Relaxed structures: BaSr2Ti3O9

In BaSr2Ti3O9, every Ti atom was replaced by Zr, Sn, Hf or Pb. Each began in the structure of BaSr2Ti3O9, and the atoms and the lattice relaxed within its symmetry.

BaSr2Zr3O9 (P4/mmm), unstable to distortion according to a learned potential, relaxed in PBE (CP2K):
{"group": "P4/mmm", "cell": {"a": 4.208, "c": 12.625}, "sites": [["Ba", "1a", 0, 0, 0], ["O", "1c", 0.5, 0.5, 0], ["O", "2e", 0, 0.5, 0.5], ["O", "2h", 0.5, 0.5, 0.3345], ["O", "4i", 0, 0.5, 0.1719], ["Sr", "2g", 0, 0, 0.3346], ["Zr", "1d", 0.5, 0.5, 0.5], ["Zr", "2h", 0.5, 0.5, 0.1697]]}

BaSr2Sn3O9 (P4/mmm), unstable to distortion according to a learned potential, relaxed in PBE (CP2K):
{"group": "P4/mmm", "cell": {"a": 4.167, "c": 12.501}, "sites": [["Ba", "1a", 0, 0, 0], ["O", "1c", 0.5, 0.5, 0], ["O", "2e", 0, 0.5, 0.5], ["O", "2h", 0.5, 0.5, 0.3349], ["O", "4i", 0, 0.5, 0.1726], ["Sn", "1d", 0.5, 0.5, 0.5], ["Sn", "2h", 0.5, 0.5, 0.1698], ["Sr", "2g", 0, 0, 0.3355]]}

BaSr2Hf3O9 (P4/mmm), relaxed in PBE (CP2K):
{"group": "P4/mmm", "cell": {"a": 4.15, "c": 12.451}, "sites": [["Ba", "1a", 0, 0, 0], ["Hf", "1d", 0.5, 0.5, 0.5], ["Hf", "2h", 0.5, 0.5, 0.1701], ["O", "1c", 0.5, 0.5, 0], ["O", "2e", 0, 0.5, 0.5], ["O", "2h", 0.5, 0.5, 0.3346], ["O", "4i", 0, 0.5, 0.1722], ["Sr", "2g", 0, 0, 0.3348]]}

BaSr2Pb3O9 (P4/mmm), unstable to distortion according to a learned potential, relaxed in r2SCAN (VASP):
{"group": "P4/mmm", "cell": {"a": 4.258, "c": 12.773}, "sites": [["Ba", "1a", 0, 0, 0], ["O", "1c", 0.5, 0.5, 0], ["O", "2e", 0, 0.5, 0.5], ["O", "2h", 0.5, 0.5, 0.3345], ["O", "4i", 0, 0.5, 0.1726], ["Pb", "1d", 0.5, 0.5, 0.5], ["Pb", "2h", 0.5, 0.5, 0.1688], ["Sr", "2g", 0, 0, 0.3347]]}

BaSr2Pb3O9 (P4/mmm), unstable to distortion according to a learned potential, relaxed in PBEsol (VASP):
{"group": "P4/mmm", "cell": {"a": 4.249, "c": 12.746}, "sites": [["Ba", "1a", 0, 0, 0], ["O", "1c", 0.5, 0.5, 0], ["O", "2e", 0, 0.5, 0.5], ["O", "2h", 0.5, 0.5, 0.3343], ["O", "4i", 0, 0.5, 0.1725], ["Pb", "1d", 0.5, 0.5, 0.5], ["Pb", "2h", 0.5, 0.5, 0.1685], ["Sr", "2g", 0, 0, 0.3343]]}

BaSr2Pb3O9 (P4/mmm), unstable to distortion according to a learned potential, relaxed in PBE (CP2K):
{"group": "P4/mmm", "cell": {"a": 4.351, "c": 13.052}, "sites": [["Ba", "1a", 0, 0, 0], ["O", "1c", 0.5, 0.5, 0], ["O", "2e", 0, 0.5, 0.5], ["O", "2h", 0.5, 0.5, 0.3345], ["O", "4i", 0, 0.5, 0.1738], ["Pb", "1d", 0.5, 0.5, 0.5], ["Pb", "2h", 0.5, 0.5, 0.1689], ["Sr", "2g", 0, 0, 0.3335]]}

BaSr2Pb3O9 (P4/mmm), held on the lattice of BaSr2Ti3O9, relaxed in r2SCAN (VASP):
{"group": "P4/mmm", "cell": {"a": 3.942, "c": 11.825}, "sites": [["Ba", "1a", 0, 0, 0], ["O", "1c", 0.5, 0.5, 0], ["O", "2e", 0, 0.5, 0.5], ["O", "2h", 0.5, 0.5, 0.3341], ["O", "4i", 0, 0.5, 0.1743], ["Pb", "1d", 0.5, 0.5, 0.5], ["Pb", "2h", 0.5, 0.5, 0.168], ["Sr", "2g", 0, 0, 0.3362]]}

BaSr2Pb3O9 (P4/mmm), held on the lattice of BaSr2Ti3O9, relaxed in PBEsol (VASP):
{"group": "P4/mmm", "cell": {"a": 3.922, "c": 11.763}, "sites": [["Ba", "1a", 0, 0, 0], ["O", "1c", 0.5, 0.5, 0], ["O", "2e", 0, 0.5, 0.5], ["O", "2h", 0.5, 0.5, 0.334], ["O", "4i", 0, 0.5, 0.1747], ["Pb", "1d", 0.5, 0.5, 0.5], ["Pb", "2h", 0.5, 0.5, 0.1678], ["Sr", "2g", 0, 0, 0.3361]]}

BaSr2Pb3O9 (P4/mmm), held on the lattice of BaSr2Ti3O9, relaxed in PBE (CP2K):
{"group": "P4/mmm", "cell": {"a": 3.98, "c": 11.937}, "sites": [["Ba", "1a", 0, 0, 0], ["O", "1c", 0.5, 0.5, 0], ["O", "2e", 0, 0.5, 0.5], ["O", "2h", 0.5, 0.5, 0.3343], ["O", "4i", 0, 0.5, 0.174], ["Pb", "1d", 0.5, 0.5, 0.5], ["Pb", "2h", 0.5, 0.5, 0.1683], ["Sr", "2g", 0, 0, 0.336]]}
